Relaxed structures: ZrTi7N4

A uniaxial stress strained ZrTi7N4 along [001]. Positive strain is tensile. Indices refer to the conventional cell of the ordered crystal (Amm2). On the tetragonal axes of the simpler crystal in which Ti and Zr aren't told apart, [001] is of the type <110>. The atoms and the rest of the lattice relaxed, so that the only stress is the imposed one.

ZrTi7N4 (Amm2), -1% uniaxial strain along [001], relaxed in PBE:
{"group": "Amm2", "cell": {"a": 6.158, "b": 7.025, "c": 7.109}, "sites": [["N", "2a", 0, 0, 0.513], ["N", "2b", 0.5, 0, 0.4978], ["N", "4c", 0.2574, 0, 0.9922], ["Ti", "2a", 0, 0, 0.7984], ["Ti", "2b", 0.5, 0, 0.2014], ["Ti", "2b", 0.5, 0, 0.7941], ["Ti", "8f", 0.2539, 0.2022, 0.5009], ["Zr", "2a", 0, 0, 0.2071]]}

ZrTi7N4 (Amm2), -2% uniaxial strain along [001], relaxed in PBE:
{"group": "Amm2", "cell": {"a": 6.173, "b": 7.038, "c": 7.037}, "sites": [["N", "2a", 0, 0, 0.5132], ["N", "2b", 0.5, 0, 0.4977], ["N", "4c", 0.2577, 0, 0.9921], ["Ti", "2a", 0, 0, 0.7986], ["Ti", "2b", 0.5, 0, 0.2014], ["Ti", "2b", 0.5, 0, 0.7939], ["Ti", "8f", 0.2539, 0.2025, 0.501], ["Zr", "2a", 0, 0, 0.2069]]}

ZrTi7N4 (Amm2), -3% uniaxial strain along [001], relaxed in PBE:
{"group": "Amm2", "cell": {"a": 6.189, "b": 7.051, "c": 6.965}, "sites": [["N", "2a", 0, 0, 0.5135], ["N", "2b", 0.5, 0, 0.4975], ["N", "4c", 0.2581, 0, 0.9921], ["Ti", "2a", 0, 0, 0.7989], ["Ti", "2b", 0.5, 0, 0.2014], ["Ti", "2b", 0.5, 0, 0.7937], ["Ti", "8f", 0.254, 0.2029, 0.501], ["Zr", "2a", 0, 0, 0.2067]]}

ZrTi7N4 (Amm2), -3% uniaxial strain along [001], other dimensions held, relaxed in PBE:
{"group": "Amm2", "cell": {"a": 6.144, "b": 7.013, "c": 6.965}, "sites": [["N", "2a", 0, 0, 0.5136], ["N", "2b", 0.5, 0, 0.4974], ["N", "4c", 0.258, 0, 0.992], ["Ti", "2a", 0, 0, 0.7989], ["Ti", "2b", 0.5, 0, 0.2015], ["Ti", "2b", 0.5, 0, 0.7933], ["Ti", "8f", 0.2539, 0.203, 0.5011], ["Zr", "2a", 0, 0, 0.207]]}
